Relaxed structures: CdZn4S4Te

Films of CdZn4S4Te with (010) faces were cut to different thicknesses. Each has the bulk's composition, and bare surfaces. Indices refer to the conventional cell of the ordered crystal (Cm). On the hexagonal axes of the simpler crystal in which S and Te aren't told apart, (010) is of the type {11-20}. The in-plane lattice was held at the bulk's, and all atoms relaxed.

CdZn4S4Te (R3m), relaxed in PBE (VASP):
{"group": "R3m", "cell": {"a": 4.021, "c": 49.548}, "sites": [["Cd", "3a", 0, 0, 0.9965], ["S", "3a", 0, 0, 0.2162], ["S", "3a", 0, 0, 0.4874], ["S", "3a", 0, 0, 0.6832], ["S", "3a", 0, 0, 0.9448], ["Te", "3a", 0, 0, 0.0861], ["Zn", "3a", 0, 0, 0.1398], ["Zn", "3a", 0, 0, 0.2638], ["Zn", "3a", 0, 0, 0.5351], ["Zn", "3a", 0, 0, 0.7303]]}

The (010) surface of CdZn4S4Te (R3m), 4.0 Å film, relaxed in PBE (VASP):
20
Lattice="16.6862 0.0014 0 -0.9685 6.8934 0 0 0 15.0084" pbc="T T F"
Te 3.721 4.163 6.034
S 0.838 1.375 6.267
S 13.671 3.27 6.46
S 10.266 4.975 6.499
S 6.813 6.671 6.58
Zn 2.874 1.971 7.133
Cd 16.079 3.216 7.114
Zn 6.044 4.586 7.115
Zn 12.424 5.027 7.247
Zn 8.979 6.689 7.289
Zn 9.463 3.243 7.719
Zn 12.909 1.58 7.762
Zn 6.528 1.139 7.893
Zn 2.389 5.417 7.875
Cd 15.595 6.663 7.894
S 7.298 3.225 8.429
S 10.75 1.528 8.509
S 13.187 6.716 8.548
S 0.354 4.822 8.741
Te 4.206 0.716 8.974

The (010) surface of CdZn4S4Te (R3m), 6.0 Å film, relaxed in PBE (VASP):
30
Lattice="16.6862 0.0014 0 -0.9685 6.8934 0 0 0 17.0167" pbc="T T F"
Te 3.663 4.28 6.069
S 0.723 1.182 6.258
S 13.512 3.074 6.495
S 10.198 4.889 6.514
S 6.783 6.834 6.531
Zn 2.808 1.953 6.734
Cd 15.967 3.139 6.763
Zn 6.074 4.68 6.934
Zn 12.42 5.011 7.021
Zn 9.001 6.753 7.01
Cd 0.16 0.08 8.508
Te 4.226 0.657 8.508
Zn 6.925 0.938 8.508
S 10.674 1.528 8.508
Zn 13.03 1.895 8.508
S 7.22 3.354 8.508
Zn 9.592 3.746 8.508
S 0.325 4.679 8.508
Zn 2.708 4.944 8.508
S 13.221 6.63 8.508
Zn 12.42 5.011 9.996
Zn 9.001 6.753 10.007
Zn 6.074 4.68 10.083
Zn 2.808 1.953 10.283
Cd 15.967 3.139 10.254
S 13.512 3.074 10.522
S 10.198 4.889 10.503
S 6.783 6.834 10.486
S 0.723 1.182 10.759
Te 3.663 4.28 10.947

The (010) surface of CdZn4S4Te (R3m), 8.0 Å film, relaxed in PBE (VASP):
40
Lattice="16.6862 0.0014 0 -0.9685 6.8934 0 0 0 19.0251" pbc="T T F"
Te 3.722 4.226 5.899
S 0.713 1.23 6.182
S 13.463 3.089 6.514
S 10.198 4.919 6.547
S 6.795 6.786 6.608
Zn 2.788 1.988 6.752
Cd 15.911 3.115 6.815
Zn 6.036 4.65 7.015
Zn 12.39 5.004 7.17
Zn 8.989 6.732 7.19
Zn 2.629 4.992 8.197
Cd 0.079 0.048 8.331
Zn 9.565 3.684 8.417
Te 4.175 0.655 8.52
Zn 6.841 0.95 8.455
Zn 13.021 1.865 8.454
S 7.207 3.334 8.54
S 0.287 4.685 8.472
S 10.668 1.521 8.619
S 13.194 6.622 8.597
S 13.678 3.175 10.428
S 10.183 4.967 10.407
Te 3.691 4.102 10.505
S 6.723 6.781 10.485
Zn 10.049 0.237 10.608
S 0.771 1.238 10.553
Zn 6.356 4.397 10.57
Zn 12.537 5.312 10.572
Cd -0.405 3.495 10.694
Zn 3.113 1.545 10.828
Zn 9.474 3.286 11.835
Zn 12.874 1.558 11.855
Zn 6.52 1.203 12.011
Cd 15.427 6.562 12.21
Zn 2.304 5.435 12.274
S 7.279 3.34 12.417
S 10.682 1.473 12.478
S 12.978 6.535 12.511
S 0.229 4.677 12.843
Te 4.207 0.78 13.126
